Relaxed structures: Nb

In pure Nb, every Nb atom was replaced by Ti or W. Each began in the structure of Nb, and the atoms and the lattice relaxed within its symmetry.

Nb (Pm-3n), relaxed in vdW-DF3-opt1 (Quantum ESPRESSO):
{"group": "Pm-3n", "cell": {"a": 5.246}, "sites": [["Nb", "2a", 0, 0, 0], ["Nb", "6c", 0, 0.5, 0.25]]}

W (Pm-3n), relaxed in vdW-DF3-opt1 (Quantum ESPRESSO):
{"group": "Pm-3n", "cell": {"a": 5.044}, "sites": [["W", "2a", 0, 0, 0], ["W", "6c", 0, 0.5, 0.25]]}

W (Pm-3n), relaxed in HSE06 (our DFT code):
{"group": "Pm-3n", "cell": {"a": 5.045}, "sites": [["W", "2a", 0, 0, 0], ["W", "6c", 0, 0.5, 0.25]]}
